Crystal record: Sc3Fe2O7 (Cm)

The starting structure is that of Mn2Bi3O7 (Cmc21), with Mn replaced by Fe, and Bi replaced by Sc.

VASP relaxed the atoms and the lattice in PBE+U, with PBE PAW potentials (O, Sc_sv, Fe_pv), a 520 eV cutoff, Gaussian smearing of 0.05 eV, U = 5.3 eV on Fe d and 4×4×4 k-points along the computed cell's own vectors. r2SCAN was run once at that geometry, with no U, from the same starting spins. The spins are collinear and spin–orbit coupling is left out, so no moment has an orbital part. An atom's moment is the part within a sphere round it, so the atoms' moments needn't add up to the cell's. In a test, such moments on V to Ni lay typically 0.2 to 0.4 μB from measured ordered moments. In a test, a search of spin orders like the one below ended with antiparallel spins for three in four known antiferromagnets, and with parallel ones for seven in eight ferromagnets.

Computing times, on virtual CPUs of a shared server
Method | k-points | Work | Runs | Total CPU time
PBE+U (VASP) | 4×4×4 | 1 cell of 24 atoms, relaxed | 19 | 31 h
r2SCAN (VASP) | 4×4×4 | 1 cell of 24 atoms, fixed geometry | 1 | 4.5 h
A total includes any relaxation, mostly from another method's geometry, and further runs for band edges, spin states, other properties or references, whose cells and meshes can differ.

The atoms moved far, or the cell changed much in shape, as it relaxed. So its bonds may not be those of the starting structure. The PBE+U formation energy is against the pure elements, each relaxed by the same method but with no U on Fe. It includes the fitted corrections of Wang et al. (2021) that the Materials Project uses: −0.687 eV for each O and −2.256 eV for each Fe. In a test on known compounds, such values lay typically 0.05 eV per atom from measured enthalpies, and over 0.18 in one case of ten. It doesn't show whether the crystal is stable against other compounds.

The crystal is monoclinic (Cm). Its 24-atom cell in POSCAR format:
Sc3Fe2O7
1.0
8.5275 -2.8991 0.0152
8.5275 2.8991 -0.0152
0 -0.0303 5.7736
O Sc Fe
14 6 4
Direct
0.8453 0.1545 0.4619
0.1701 0.8297 0.9506
0.019 0.42 0.5494
0.5798 0.9808 0.5494
0.9961 0.5671 0.0521
0.4327 0.0037 0.0521
0.7041 0.478 0.8617
0.5218 0.2957 0.8617
0.2752 0.5451 0.3369
0.4547 0.7246 0.3369
0.2295 0.006 0.7058
0.9938 0.7703 0.7058
0.7973 0.9732 0.1876
0.0266 0.2025 0.1876
0.1754 0.8244 0.566
0.8291 0.1707 0.0794
0.0458 0.3223 0.9045
0.6775 0.954 0.9045
0.9438 0.6845 0.4091
0.3153 0.0561 0.4091
0.4151 0.7937 0.9958
0.2061 0.5847 0.9958
0.5767 0.2159 0.4906
0.784 0.4231 0.4906

Spin moments in μB, in the same order of atoms:
PBE+U: 0.00 0.00 0.02 −0.02 −0.08 0.08 0.15 −0.15 −0.12 0.12 0.09 −0.09 −0.05 0.05 0.00 0.00 0.00 0.00 0.00 0.00 4.25 −4.25 −3.74 3.74
r2SCAN: 0.00 0.00 −0.05 0.05 0.10 −0.10 −0.20 0.20 0.18 −0.18 −0.10 0.10 0.07 −0.07 0.00 0.00 0.01 −0.01 0.00 0.00 −4.01 4.00 3.69 −3.68

Net spin moment of the 24-atom cell: PBE+U gives 0.00 μB, r2SCAN gives 0.01 μB
Formation energy: PBE+U gives −2.945 eV/atom
Volume: PBE+U gives 11.89 Å³ per atom

In PBE+U the state given has antiparallel spins that cancel, and a gap at the computed k-points. Its spins started with sizes of 5 μB on Fe. The crystal was first relaxed from a start with parallel spins, and two other patterns of signs were then tried at that geometry. The lower lay 14 meV per atom of Fe below the first state, so it was relaxed in its turn and was taken further. The first had parallel spins, with a net moment of 18.00 μB for this cell. An order that wasn't tried may lie lower. While the symmetry was kept, the lowest of these states had partly filled d levels and no gap. So it was relaxed again with no symmetry, which lets the d orbitals fill otherwise. That lowered it by 29 meV per atom, and gave the structure and values here. The orders weren't compared again. Any distortions of under 0.02 Å were then averaged out. The crystal started in the space group Cmc21 and ended in Cm. That change may belong to this one state at 0 K, and need not be seen in a sample.